Relaxed structures: Mg2SiO4

In Mg2SiO4, one O atom in 24 (site 2 of 2) was replaced by N or Cl. All runs used one cell of 42 atoms, in which the atoms and the lattice relaxed.

N substituting for O (site 2 of 2) in Mg2SiO4 (P-3m1), 1 in 24, spin-polarized, relaxed in PBEsol:
42
Lattice="5.9573 4.8079 0.0068 -2.985 4.8085 -5.1563 -2.973 4.8082 5.1491" pbc="T T T"
O -1.303 5.885 -4.179
Si -0.009 5.161 -3.425
O 0.001 8.334 -3.43
O 2.987 8.553 -3.207
Mg -1.496 7.219 -2.57
Mg 1.49 7.217 -2.579
O 0.007 5.906 -1.939
O -0.007 10.69 -1.939
O -3.02 6.124 -1.741
O 2.956 6.063 -1.735
Si -2.983 9.275 -1.71
Si 2.978 9.304 -1.715
O 1.691 3.724 -0.962
O -1.689 8.55 -0.955
O -4.287 8.554 -0.969
O 1.69 8.552 -0.963
N -1.607 3.784 -0.928
Mg 0.031 4.81 0.02
Mg -2.993 7.219 -0.001
Mg 2.974 7.161 -0.023
Mg -0.014 9.616 0.007
Mg -2.975 12.017 -0.002
O -1.688 5.906 0.974
O 1.688 5.871 0.97
O 4.28 5.862 0.969
O -1.681 10.683 0.965
O 1.676 10.68 0.966
Si 2.985 5.149 1.726
Si -2.975 5.151 1.699
O -2.999 8.341 1.743
O 2.989 8.331 1.683
O 0.012 3.75 1.95
O -0.002 8.527 1.926
Mg -1.489 2.421 2.553
Mg -1.504 7.208 2.591
Mg 1.49 7.204 2.565
Mg 1.472 11.974 2.579
O -2.984 5.856 3.206
O 0.001 6.091 3.439
Si 0.005 9.248 3.424
O 1.31 8.535 4.169
Mg -2.968 4.818 5.136

Cl substituting for O (site 2 of 2) in Mg2SiO4 (P-3m1), 1 in 24, relaxed in PBEsol:
42
Lattice="6.0568 4.8443 0.0096 -2.9939 4.7914 -5.2036 -3.002 4.8221 5.2366" pbc="T T T"
O -1.307 5.9 -4.198
Si -0.022 5.166 -3.439
O -0.023 8.338 -3.417
O 3.023 8.546 -3.26
Mg -1.526 7.241 -2.584
Mg 1.508 7.214 -2.605
O -0.008 5.891 -1.932
O -0.005 10.714 -1.897
O 3.049 6.122 -1.766
O -3.102 6.168 -1.8
Si 2.958 9.373 -1.802
Si -3.003 9.32 -1.65
O 1.811 3.814 -0.971
O 1.721 8.549 -1.012
O -4.314 8.583 -0.937
O -1.701 8.577 -0.912
Cl -0.866 3.047 -0.531
Mg 3.01 2.459 0.025
Mg -3.009 7.237 -0.013
Mg 2.944 7.17 0.006
Mg -0.032 9.652 0.039
Mg 0.162 5.045 0.138
O -1.676 5.905 0.905
O 1.764 10.712 0.925
O -1.712 10.711 1.048
O 4.288 5.824 1.062
O 1.713 5.939 1.057
Si -2.967 5.14 1.636
O 3.03 8.356 1.671
Si 2.999 5.171 1.825
O -3.016 8.355 1.757
O 0.044 8.581 1.983
O 0.019 3.853 2.052
Mg -1.529 2.489 2.548
Mg 1.509 12.001 2.487
Mg -1.523 7.256 2.662
Mg 1.535 7.264 2.662
O -2.957 5.804 3.137
O 0.001 6.16 3.538
Si 0.083 9.311 3.48
O 1.387 8.6 4.232
Mg -3.019 4.861 5.163
